Relaxed structures: InGaAl2N4

In InGaAl2N4, every Al atom was replaced by B, Sc, Y or Sb. Each began in the structure of InGaAl2N4, and the atoms and the lattice relaxed within its symmetry.

InGaAl2N4 (Pm), relaxed in SCAN (VASP):
{"group": "Pm", "cell": {"a": 5.25, "b": 3.216, "c": 5.61, "beta": 90.14}, "sites": [["Al", "1a", 0.5023, 0, 0.8283], ["Al", "1b", 0.4986, 0.5, 0.3393], ["Ga", "1b", 0.0026, 0.5, 0.6663], ["In", "1a", 0.999, 0, 0.1639], ["N", "1a", 0.1413, 0, 0.8127], ["N", "1a", 0.5881, 0, 0.1653], ["N", "1b", 0.1456, 0.5, 0.3565], ["N", "1b", 0.6226, 0.5, 0.6678]]}

InGaAl2N4 (Pm), relaxed in LDA (CP2K):
{"group": "Pm", "cell": {"a": 5.229, "b": 3.196, "c": 5.575, "beta": 90.14}, "sites": [["Al", "1a", 0.5018, 0, 0.8281], ["Al", "1b", 0.4989, 0.5, 0.339], ["Ga", "1b", 0.0019, 0.5, 0.6668], ["In", "1a", 0.9979, 0, 0.1641], ["N", "1a", 0.1413, 0, 0.8127], ["N", "1a", 0.5886, 0, 0.1651], ["N", "1b", 0.1464, 0.5, 0.3566], ["N", "1b", 0.6232, 0.5, 0.6676]]}

InGaB2N4 (Pm), relaxed in r2SCAN (VASP):
{"group": "Pm", "cell": {"a": 5.076, "b": 2.759, "c": 6.202, "beta": 103.81}, "sites": [["B", "1a", 0.4838, 0, 0.2443], ["B", "1b", 0.4559, 0.5, 0.7205], ["Ga", "1b", 0.0116, 0.5, 0.3318], ["In", "1a", 0.0044, 0, 0.8408], ["N", "1a", 0.1803, 0, 0.1957], ["N", "1a", 0.584, 0, 0.7569], ["N", "1b", 0.1601, 0.5, 0.6468], ["N", "1b", 0.6199, 0.5, 0.2633]]}

InGaB2N4 (Pm), relaxed in PBEsol (VASP):
{"group": "Pm", "cell": {"a": 5.072, "b": 2.756, "c": 6.168, "beta": 103.67}, "sites": [["B", "1a", 0.4842, 0, 0.2444], ["B", "1b", 0.457, 0.5, 0.7206], ["Ga", "1b", 0.0105, 0.5, 0.3315], ["In", "1a", 0.0039, 0, 0.841], ["N", "1a", 0.1803, 0, 0.1959], ["N", "1a", 0.584, 0, 0.7565], ["N", "1b", 0.1605, 0.5, 0.6467], ["N", "1b", 0.6195, 0.5, 0.2634]]}

InGaB2N4 (Pm), relaxed in LDA (CP2K):
{"group": "Pm", "cell": {"a": 5.05, "b": 2.743, "c": 6.131, "beta": 103.65}, "sites": [["B", "1a", 0.4842, 0, 0.2445], ["B", "1b", 0.4573, 0.5, 0.7203], ["Ga", "1b", 0.01, 0.5, 0.3315], ["In", "1a", 0.0037, 0, 0.8416], ["N", "1a", 0.1806, 0, 0.1962], ["N", "1a", 0.5839, 0, 0.7556], ["N", "1b", 0.1612, 0.5, 0.6472], ["N", "1b", 0.619, 0.5, 0.2631]]}

InGaSc2N4 (Pm), relaxed in r2SCAN (VASP):
{"group": "Pm", "cell": {"a": 5.332, "b": 3.46, "c": 6.031, "beta": 90.09}, "sites": [["Ga", "1b", 0.0002, 0.5, 0.6653], ["In", "1a", 0.0103, 0, 0.1647], ["N", "1a", 0.1116, 0, 0.8121], ["N", "1a", 0.6003, 0, 0.1649], ["N", "1b", 0.1166, 0.5, 0.3565], ["N", "1b", 0.6339, 0.5, 0.6685], ["Sc", "1a", 0.5147, 0, 0.8286], ["Sc", "1b", 0.5125, 0.5, 0.3394]]}

InGaSc2N4 (Pm), relaxed in PBEsol (VASP):
{"group": "Pm", "cell": {"a": 5.301, "b": 3.444, "c": 6.006, "beta": 90.1}, "sites": [["Ga", "1b", 0.0001, 0.5, 0.6655], ["In", "1a", 0.011, 0, 0.1643], ["N", "1a", 0.112, 0, 0.8118], ["N", "1a", 0.5995, 0, 0.1648], ["N", "1b", 0.1174, 0.5, 0.3569], ["N", "1b", 0.6323, 0.5, 0.6686], ["Sc", "1a", 0.5146, 0, 0.8289], ["Sc", "1b", 0.5131, 0.5, 0.3393]]}

InGaSc2N4 (Pm), relaxed in LDA (CP2K):
{"group": "Pm", "cell": {"a": 5.252, "b": 3.421, "c": 5.969, "beta": 90.1}, "sites": [["Ga", "1b", 0.0005, 0.5, 0.6657], ["In", "1a", 0.0119, 0, 0.1641], ["N", "1a", 0.1122, 0, 0.8117], ["N", "1a", 0.5983, 0, 0.1648], ["N", "1b", 0.118, 0.5, 0.3569], ["N", "1b", 0.6306, 0.5, 0.6685], ["Sc", "1a", 0.5148, 0, 0.829], ["Sc", "1b", 0.5138, 0.5, 0.3392]]}

InGaY2N4 (Pm), relaxed in PBEsol (VASP):
{"group": "Pm", "cell": {"a": 5.467, "b": 3.615, "c": 6.28, "beta": 90.04}, "sites": [["Ga", "1b", 0.997, 0.5, 0.6636], ["In", "1a", 0.0107, 0, 0.1658], ["N", "1a", 0.0956, 0, 0.8129], ["N", "1a", 0.6161, 0, 0.1655], ["N", "1b", 0.0988, 0.5, 0.3552], ["N", "1b", 0.646, 0.5, 0.6688], ["Y", "1a", 0.5188, 0, 0.8292], ["Y", "1b", 0.517, 0.5, 0.3391]]}

InGaY2N4 (Pm), relaxed in LDA (CP2K):
{"group": "Pm", "cell": {"a": 5.419, "b": 3.591, "c": 6.242, "beta": 90.05}, "sites": [["Ga", "1b", 0.998, 0.5, 0.664], ["In", "1a", 0.012, 0, 0.1655], ["N", "1a", 0.0953, 0, 0.8129], ["N", "1a", 0.6155, 0, 0.1655], ["N", "1b", 0.0988, 0.5, 0.3551], ["N", "1b", 0.6449, 0.5, 0.6687], ["Y", "1a", 0.5185, 0, 0.8293], ["Y", "1b", 0.5172, 0.5, 0.339]]}

InGaSb2N4 (Pm), relaxed in PBEsol (VASP):
{"group": "Pm", "cell": {"a": 5.164, "b": 3.38, "c": 7.775, "beta": 105.4}, "sites": [["Ga", "1b", 0.2469, 0.5, 0.3445], ["In", "1a", 0.7061, 0, 0.6588], ["N", "1a", 0.0917, 0, 0.2442], ["N", "1a", 0.5281, 0, 0.9047], ["N", "1b", 0.4079, 0.5, 0.5961], ["N", "1b", 0.5873, 0.5, 0.275], ["Sb", "1a", 0.6947, 0, 0.1698], ["Sb", "1b", 0.2374, 0.5, 0.8071]]}

InGaSb2N4 (Pm), relaxed in SCAN (VASP):
{"group": "Pm", "cell": {"a": 5.203, "b": 3.365, "c": 7.843, "beta": 105.23}, "sites": [["Ga", "1b", 0.2427, 0.5, 0.3488], ["In", "1a", 0.7162, 0, 0.6584], ["N", "1a", 0.0798, 0, 0.2564], ["N", "1a", 0.5402, 0, 0.9051], ["N", "1b", 0.4156, 0.5, 0.5963], ["N", "1b", 0.5651, 0.5, 0.2608], ["Sb", "1a", 0.6903, 0, 0.168], ["Sb", "1b", 0.25, 0.5, 0.8062]]}

InGaSb2N4 (Pm), relaxed in LDA (CP2K):
{"group": "Pm", "cell": {"a": 5.112, "b": 3.376, "c": 7.711, "beta": 105.12}, "sites": [["Ga", "1b", 0.2493, 0.5, 0.3431], ["In", "1a", 0.7027, 0, 0.6605], ["N", "1a", 0.0963, 0, 0.2411], ["N", "1a", 0.5247, 0, 0.9049], ["N", "1b", 0.4067, 0.5, 0.596], ["N", "1b", 0.5959, 0.5, 0.2788], ["Sb", "1a", 0.6977, 0, 0.1689], ["Sb", "1b", 0.2267, 0.5, 0.8067]]}

InGaSb2N4 (Pm), held on the lattice of InGaAl2N4, relaxed in r2SCAN (VASP):
{"group": "Pm", "cell": {"a": 5.259, "b": 3.22, "c": 5.615, "beta": 90.13}, "sites": [["Ga", "1b", 0.0208, 0.5, 0.6508], ["In", "1a", 0.9551, 0, 0.1288], ["N", "1a", 0.1421, 0, 0.7985], ["N", "1a", 0.5274, 0, 0.1309], ["N", "1b", 0.0988, 0.5, 0.3297], ["N", "1b", 0.7442, 0.5, 0.8539], ["Sb", "1a", 0.5224, 0, 0.7657], ["Sb", "1b", 0.489, 0.5, 0.3417]]}

InGaSb2N4 (Pm), held on the lattice of InGaAl2N4, relaxed in PBEsol (VASP):
{"group": "Pm", "cell": {"a": 5.253, "b": 3.219, "c": 5.616, "beta": 90.15}, "sites": [["Ga", "1b", 0.0207, 0.5, 0.6503], ["In", "1a", 0.9553, 0, 0.1286], ["N", "1a", 0.1413, 0, 0.7982], ["N", "1a", 0.529, 0, 0.1307], ["N", "1b", 0.0957, 0.5, 0.3294], ["N", "1b", 0.7459, 0.5, 0.8559], ["Sb", "1a", 0.5234, 0, 0.7641], ["Sb", "1b", 0.4888, 0.5, 0.3428]]}

InGaSb2N4 (Pm), held on the lattice of InGaAl2N4, relaxed in LDA (CP2K):
{"group": "Pm", "cell": {"a": 5.229, "b": 3.196, "c": 5.575, "beta": 90.14}, "sites": [["Ga", "1b", 0.0179, 0.5, 0.6482], ["In", "1a", 0.955, 0, 0.1284], ["N", "1a", 0.1399, 0, 0.7976], ["N", "1a", 0.5322, 0, 0.1327], ["N", "1b", 0.0979, 0.5, 0.3279], ["N", "1b", 0.7459, 0.5, 0.8561], ["Sb", "1a", 0.5205, 0, 0.7641], ["Sb", "1b", 0.4905, 0.5, 0.3451]]}
